Relaxed structures: MgYIn

In MgYIn, one Mg atom in 9 was replaced by Al, Mn or Cd. All runs used one cell of 27 atoms, in which the atoms and the lattice relaxed.

MgYIn (P31m), relaxed in PBEsol:
{"group": "P31m", "cell": {"a": 7.455, "c": 4.613}, "sites": [["In", "1a", 0, 0, 0.9997], ["In", "2b", "1/3", "2/3", 0.5001], ["Mg", "3c", 0, 0.2419, 0.4999], ["Y", "3c", 0, 0.566, 0.0001]]}

MgYIn (P31m), relaxed in HSE06:
{"group": "P31m", "cell": {"a": 7.528, "c": 4.67}, "sites": [["In", "1a", 0, 0, 0.0003], ["In", "2b", "1/3", "2/3", 0.4999], ["Mg", "3c", 0, 0.7585, 0.5001], ["Y", "3c", 0, 0.4355, 0.9999]]}

Al substituting for Mg in MgYIn (P31m), 1 in 9, relaxed in PBEsol:
27
Lattice="7.4418 0.0252 4.6047 -3.6991 6.407 4.6048 -3.7427 -6.4322 4.6047" pbc="T T T"
In -0.015 0.026 0.028
Mg -0.921 -1.54 2.308
Mg 1.794 0.028 2.308
Al -0.911 1.578 2.301
Y -2.131 -3.667 4.618
Y 1.592 -2.757 4.596
Y -3.218 -0.023 4.594
In -0.028 0.048 4.582
Y 4.241 0.012 4.618
Y 1.629 2.775 4.594
Y -2.088 3.617 4.621
In -0.003 -4.285 6.901
In -3.744 -2.176 6.91
In 3.712 -2.14 6.901
Mg -0.916 -1.559 6.902
Mg 1.808 0.014 6.902
Mg -0.897 1.553 6.933
In -3.716 2.116 6.911
In 3.756 2.154 6.91
In 0.025 4.276 6.911
Y 1.617 -2.8 9.201
Y -3.22 -0.024 9.207
In 0.008 -0.014 9.204
Y 1.631 2.776 9.207
Mg -0.909 -1.552 11.513
Mg 1.798 0.012 11.513
Mg -0.895 1.55 11.486

Al substituting for Mg in MgYIn (P31m), 1 in 9, relaxed in HSE06:
27
Lattice="7.51 0.0262 4.6639 -3.7322 6.4643 4.6638 -3.7777 -6.4907 4.6639" pbc="T T T"
In -0.018 0.031 0.032
Mg -0.93 -1.552 2.335
Mg 1.809 0.029 2.335
Al -0.919 1.591 2.332
In -0.027 0.047 4.638
Y -2.142 -3.686 4.676
Y 1.616 -2.799 4.653
Y -3.262 -0.026 4.653
Y 4.263 0.011 4.676
Y 1.653 2.812 4.653
Y -2.1 3.638 4.682
In -0.003 -4.322 6.989
In -3.78 -2.198 7
In 3.745 -2.158 6.989
Mg -0.925 -1.571 6.993
Mg 1.823 0.015 6.993
Mg -0.902 1.562 7.019
In -3.747 2.131 6.998
In 3.793 2.175 7
In 0.028 4.31 6.998
Y 1.637 -2.835 9.318
Y -3.264 -0.025 9.327
In 0.007 -0.012 9.322
Y 1.654 2.814 9.327
Mg -0.902 1.563 11.635
Mg -0.918 -1.561 11.66
Mg 1.81 0.014 11.66

Mn substituting for Mg in MgYIn (P31m), 1 in 9, spin-polarized, relaxed in PBEsol:
27
Lattice="7.445 0.0369 4.6021 -3.6914 6.3938 4.6036 -3.7544 -6.4291 4.6021" pbc="T T T"
Mg -0.953 -1.482 2.301
Mg 1.759 0.084 2.301
Mn -0.893 1.546 2.288
Y -2.132 -3.66 4.608
Y 1.571 -2.721 4.598
Y -3.247 -0.037 4.612
Y 4.236 0.016 4.608
In -0.067 0.117 4.566
Y 1.655 2.793 4.612
Y -2.053 3.556 4.583
In 0.001 -4.272 6.897
In -3.74 -2.235 6.913
In 3.699 -2.137 6.897
Mg -0.917 -1.541 6.872
Mg 1.793 0.024 6.872
In -3.721 2.14 6.904
In 3.806 2.122 6.913
In 0.007 4.293 6.904
Mg -0.898 1.555 6.962
In 3.654 -6.328 9.235
Y 1.649 -2.856 9.227
In 0.033 -0.057 9.205
Y -3.213 -0.025 9.196
Y 1.628 2.77 9.196
Mg -0.899 -1.566 11.539
Mg 1.806 -0.004 11.539
Mg -0.886 1.534 11.452

Mn substituting for Mg in MgYIn (P31m), 1 in 9, spin-polarized, relaxed in HSE06:
27
Lattice="7.5203 0.0105 4.6632 -3.7511 6.4972 4.6633 -3.7692 -6.5075 4.6632" pbc="T T T"
Mg -0.926 -1.546 2.332
Mg 1.802 0.029 2.332
Mn -0.903 1.564 2.33
In -0.022 0.039 4.649
Y -2.133 -3.682 4.667
Y 1.625 -2.814 4.663
Y -3.278 -0.009 4.664
Y 4.255 0.006 4.667
Y 1.646 2.834 4.664
Y -2.104 3.645 4.656
In 0.001 -4.334 6.993
In -3.768 -2.202 6.997
In 3.753 -2.168 6.993
Mg -0.914 -1.567 6.985
Mg 1.814 0.007 6.985
Mg -0.908 1.572 7.014
In -3.761 2.17 6.996
In 3.791 2.162 6.997
In 0.001 4.342 6.996
In 3.739 -6.476 9.338
Y 1.65 -2.858 9.335
Y -3.271 -0.008 9.323
In 0.01 -0.017 9.325
Y 1.642 2.828 9.323
Mg -0.903 1.564 11.64
Mg -0.907 -1.575 11.667
Mg 1.818 -0.002 11.667

Cd substituting for Mg in MgYIn (P31m), 1 in 9, relaxed in PBEsol:
27
Lattice="7.4498 0.0135 4.6113 -3.7134 6.4318 4.6115 -3.7366 -6.445 4.6113" pbc="T T T"
Mg -0.914 -1.535 2.307
Mg 1.786 0.023 2.307
Cd -0.91 1.576 2.302
Y -2.115 -3.654 4.62
Y 1.61 -2.789 4.609
Y -3.225 -0.005 4.599
In -0.001 0.001 4.615
Y 4.222 0.005 4.62
Y 1.617 2.791 4.599
Y -2.09 3.621 4.597
In -3.71 6.425 4.606
In 0.001 -4.297 6.921
In -3.719 -2.136 6.916
In 3.721 -2.149 6.921
Mg -0.899 -1.563 6.921
Mg 1.803 -0.003 6.921
Mg -0.897 1.554 6.926
In -3.717 2.14 6.915
In 3.709 2.153 6.916
In 0.005 4.288 6.915
Y 1.625 -2.815 9.241
Y -3.241 -0.007 9.227
In 0.002 -0.003 9.221
Y 1.626 2.803 9.227
Mg -0.911 -1.555 11.522
Mg 1.802 0.012 11.522
Mg -0.897 1.554 11.522

Cd substituting for Mg in MgYIn (P31m), 1 in 9, relaxed in HSE06:
27
Lattice="7.5249 0.0108 4.6679 -3.7532 6.5008 4.6682 -3.7718 -6.5113 4.6679" pbc="T T T"
Mg -0.919 -1.555 2.335
Mg 1.806 0.019 2.335
Cd -0.919 1.592 2.331
Y -2.129 -3.68 4.676
Y 1.635 -2.833 4.665
Y -3.269 -0.003 4.655
In 0.004 -0.007 4.673
Y 4.252 0.003 4.676
Y 1.637 2.829 4.655
Y -2.111 3.657 4.657
In -3.748 6.491 4.662
In 0.002 -4.341 7.006
In -3.756 -2.152 7.002
In 3.759 -2.172 7.006
Mg -0.907 -1.577 7.007
Mg 1.819 -0.003 7.007
Mg -0.904 1.566 7.006
In -3.754 2.16 7
In 3.742 2.177 7.002
In 0.006 4.331 7
Y -3.283 -0.006 9.342
In 0 0 9.334
Y 1.646 2.84 9.342
Y 1.643 -2.846 9.352
Mg -0.919 -1.568 11.663
Mg 1.817 0.012 11.663
Mg -0.906 1.569 11.668
